Relaxed structures: MnCoSi2

In MnCoSi2, every Co atom was replaced by Ru, Rh or Pt. Each began in the structure of MnCoSi2, and the atoms and the lattice relaxed within its symmetry.

MnCoSi2 (P21), relaxed in PBEsol (VASP):
{"group": "P2_1", "cell": {"a": 4.447, "b": 4.385, "c": 4.452, "beta": 90.51}, "sites": [["Co", "2a", 0.3919, 0.7247, 0.8619], ["Mn", "2a", 0.105, 0.5003, 0.3707], ["Si", "2a", 0.0883, 0.0201, 0.1469], ["Si", "2a", 0.4127, 0.2036, 0.6563]]}

MnRhSi2 (P21), held on the lattice of MnCoSi2, relaxed in PBEsol (VASP):
{"group": "P2_1", "cell": {"a": 4.447, "b": 4.385, "c": 4.452, "beta": 90.51}, "sites": [["Mn", "2a", 0.1046, 0.5039, 0.3644], ["Rh", "2a", 0.3913, 0.7239, 0.8592], ["Si", "2a", 0.0846, 0.0164, 0.1642], ["Si", "2a", 0.4024, 0.2046, 0.6452]]}
